Crystal record: MnBeSeTe (P3m1)

This crystal was derived from CdHgSeTe (P3m1; itself made from CdTe by substitution) by replacing Cd by Zn, then replacing Hg by Be, then replacing Zn by Mn.

Method
HSE06: hybrid DFT (VASP), gave the structure
r2SCAN: meta-GGA DFT (VASP), relaxed for itself
MACE-MPA-0: machine-learned potential, relaxed for itself

Computing times, on virtual CPUs of a shared Intel Xeon server
Method | k-points | One run
HSE06 (VASP) | 4×4×1 | not given
r2SCAN (VASP) | 9×9×2 | not given
MACE-MPA-0 | n/a | under 1 s on 1 CPU
PBEsol+DMFT (w2dynamics) | 10×10×2 | 20 min on 8 CPUs
One run is the wall time to compute the 12-atom cell from scratch, at fixed geometry with those k-points, plus any analysis of its bands, orbitals and charges, which differs between methods. Semilocal runs correct the energies, forces and stresses of HSE06 (VASP) for a coarse k-mesh, and a single run's time leaves them out. DMFT's k-points and times are for primitive cells, which can have fewer atoms, and one run covers its bands and all the iterations of its loop.

Spin-orbit coupling is left out of the properties listed below, though the crystal holds Te. The formation energy's elemental references include antiferromagnetic fcc Mn. The HSE06 k-mesh is coarse, which can put its gap about 0.05 eV off. The spins were started parallel, and another order may lie lower.

Structure
The crystal is trigonal (P3m1). Its primitive cell in POSCAR format:
MnBeSeTe
1.0
4.0364 0 0
-2.0182 3.4957 0
0 0 20.6067
Se Mn Te Be
3 3 3 3
Direct
0.6667 0.3333 0.4766
0 0 0.615
0.3333 0.6667 0.7874
0 0 0.9998
0.6667 0.3333 0.3532
0.3333 0.6667 0.6632
0 0 0.1328
0.3333 0.6667 0.289
0.6667 0.3333 0.9356
0.3333 0.6667 0.1716
0 0 0.5079
0.6667 0.3333 0.8181

Stability
At 0 K, MACE-MPA-0 finds no imaginary vibration in a supercell of 48 atoms.

Properties
Property | HSE06 | r2SCAN | MACE-MPA-0
Band gap (eV) | 1.08 | 0.28 | n/a
Formation energy (eV/atom) | −0.661 | −0.596 | −0.321
Spin moment per atom (μB) | 1.25 | 1.25 | n/a
Volume per atom (Å³) | 24.23 | 24.13 | 24.09

In HSE06 the valence edge is mainly Te p. LDA in the program GPAW disagrees on the band gap, giving 0.00 eV. PBEsol in the program VASP disagrees on the band gap, giving 0.00 eV. Dynamical mean-field theory (PBEsol+DMFT in w2dynamics; U = 6 eV and J = 0.76 eV on Mn d; a static U of 3 eV on Se p and 2 eV on Te p) describes the paramagnet at 600 K. Such results depend on U and J, and a gap is typically 0.6 eV off. The paramagnet is an insulator, whose states are 25% Mn d just below the gap and 88% just above. It has a gap of about 0.4 eV and unscreened d moments of up to 4.5 μB.